Relaxed structures: Ta3NbS10

Hydrostatic pressure was applied to Ta3NbS10. The atoms and the lattice relaxed at each pressure.

Ta3NbS10 (P4mm), at 1 GPa, relaxed in PBE (Quantum ESPRESSO):
{"group": "P4mm", "cell": {"a": 6.497, "c": 11.199}, "sites": [["Nb", "1a", 0, 0, 0.2033], ["S", "1a", 0, 0, 0.9995], ["S", "1b", 0.5, 0.5, 0.5009], ["S", "4d", 0.2501, 0.2501, 0.7504], ["S", "4d", 0.2511, 0.2511, 0.2489], ["Ta", "1a", 0, 0, 0.7975], ["Ta", "1b", 0.5, 0.5, 0.2977], ["Ta", "1b", 0.5, 0.5, 0.7038]]}

Ta3NbS10 (P4mm), at 2 GPa, relaxed in PBE (Quantum ESPRESSO):
{"group": "P4mm", "cell": {"a": 6.493, "c": 10.999}, "sites": [["Nb", "1a", 0, 0, 0.2057], ["S", "1a", 0, 0, 0.9996], ["S", "1b", 0.5, 0.5, 0.5008], ["S", "4d", 0.2501, 0.2501, 0.7505], ["S", "4d", 0.251, 0.251, 0.2488], ["Ta", "1a", 0, 0, 0.7953], ["Ta", "1b", 0.5, 0.5, 0.2953], ["Ta", "1b", 0.5, 0.5, 0.7061]]}

Ta3NbS10 (P4mm), at 4 GPa, relaxed in PBE (Quantum ESPRESSO):
{"group": "P4mm", "cell": {"a": 6.503, "c": 10.491}, "sites": [["Nb", "1a", 0, 0, 0.2131], ["S", "1a", 0, 0, 0.0001], ["S", "1b", 0.5, 0.5, 0.5006], ["S", "4d", 0.2501, 0.2501, 0.7507], ["S", "4d", 0.2509, 0.2509, 0.2485], ["Ta", "1a", 0, 0, 0.7884], ["Ta", "1b", 0.5, 0.5, 0.2879], ["Ta", "1b", 0.5, 0.5, 0.7131]]}
